Crystal record: Bi2TaAsO8 (P2/c)

This crystal was built from BiVO4 (I41/amd) by making a 2 + 2 superlattice of V and Ta (110) planes, then replacing V by As.

r2SCAN: meta-GGA DFT (VASP), gave the structure
HSE06: hybrid DFT (VASP), at the r2SCAN geometry
PBEsol: plane-wave DFT (VASP), relaxed for itself

Computing times, on virtual CPUs of a shared Intel Xeon server
Method | k-points | One run
r2SCAN (VASP) | 4×4×2 | 3.4 min on 8 CPUs
PBEsol (VASP) | 4×4×2 | 2.2 min on 6 CPUs
LC-ωPBE (VASP) | 2×2×1 | 9.1 min on 8 CPUs
HSE06 (VASP) | 2×2×1 | 8.9 min on 8 CPUs
One run is the wall time to compute the 24-atom cell from scratch, at fixed geometry with those k-points, plus any analysis of its bands, orbitals and charges, which differs between methods.

Spin-orbit coupling is left out of the properties listed below, though the crystal holds Bi.

data_Bi2TaAsO8
_symmetry_space_group_name_H-M 'P2/c'
_symmetry_Int_Tables_number 13
_cell_length_a 6.155
_cell_length_b 10.414
_cell_length_c 6.2
_cell_angle_alpha 90
_cell_angle_beta 114.91
_cell_angle_gamma 90
loop_
_atom_site_label
_atom_site_fract_x
_atom_site_fract_y
_atom_site_fract_z
O1 0.0778 0.2857 0.002
O2 0.5904 0.2219 0.0316
O3 0.2288 0.0306 0.6719
O4 0.2571 0.5381 0.3284
Ta1 0.5 0.1296 0.75
As1 0 0.6246 0.25
Bi1 0 0.1294 0.25
Bi2 0.5 0.3783 0.25

Method | Band gap (eV) | Formation energy (eV/atom) | Volume per atom (Å³) | Harmonic-mean electron mass (m_e)
r2SCAN | 3.85 | −1.862 | 15.02 | 0.759
HSE06 | 4.60 | n/a | n/a | n/a
PBEsol | 3.25 | −1.764 | 14.96 | 0.760

In r2SCAN the gap is indirect; the valence edge is mainly O p and Bi s. LC-ωPBE typically makes a semiconductor's gap 4.5 eV too wide. The hybrid LC-ωPBE in the program VASP disagrees on the band gap, giving 9.71 eV.

At 0 K, the machine-learned potential SevenNet-l3i5+D3(BJ) finds no imaginary vibration at the zone centre.